Relaxed structures: Ti3Rh4Ni

In Ti3Rh4Ni, every Ti atom was replaced by Zr or Hf. Each began in the structure of Ti3Rh4Ni, and the atoms and the lattice relaxed within its symmetry.

Zr3Rh4Ni (P4/mmm), unstable to distortion according to a learned potential, relaxed in PBEsol (VASP):
{"group": "P4/mmm", "cell": {"a": 4.364, "c": 6.68}, "sites": [["Ni", "1d", 0.5, 0.5, 0.5], ["Rh", "4i", 0, 0.5, 0.2507], ["Zr", "1a", 0, 0, 0], ["Zr", "1b", 0, 0, 0.5], ["Zr", "1c", 0.5, 0.5, 0]]}

Hf3Rh4Ni (P4/mmm), unstable to distortion according to a learned potential, relaxed in PBEsol (VASP):
{"group": "P4/mmm", "cell": {"a": 4.363, "c": 6.544}, "sites": [["Hf", "1a", 0, 0, 0], ["Hf", "1b", 0, 0, 0.5], ["Hf", "1c", 0.5, 0.5, 0], ["Ni", "1d", 0.5, 0.5, 0.5], ["Rh", "4i", 0, 0.5, 0.2473]]}

Hf3Rh4Ni (P4/mmm), held on the lattice of Ti3Rh4Ni, relaxed in r2SCAN (VASP):
{"group": "P4/mmm", "cell": {"a": 4.189, "c": 6.423}, "sites": [["Hf", "1a", 0, 0, 0], ["Hf", "1b", 0, 0, 0.5], ["Hf", "1c", 0.5, 0.5, 0], ["Ni", "1d", 0.5, 0.5, 0.5], ["Rh", "4i", 0, 0.5, 0.2514]]}

Hf3Rh4Ni (P4/mmm), held on the lattice of Ti3Rh4Ni, relaxed in PBEsol (VASP):
{"group": "P4/mmm", "cell": {"a": 4.135, "c": 6.451}, "sites": [["Hf", "1a", 0, 0, 0], ["Hf", "1b", 0, 0, 0.5], ["Hf", "1c", 0.5, 0.5, 0], ["Ni", "1d", 0.5, 0.5, 0.5], ["Rh", "4i", 0, 0.5, 0.253]]}
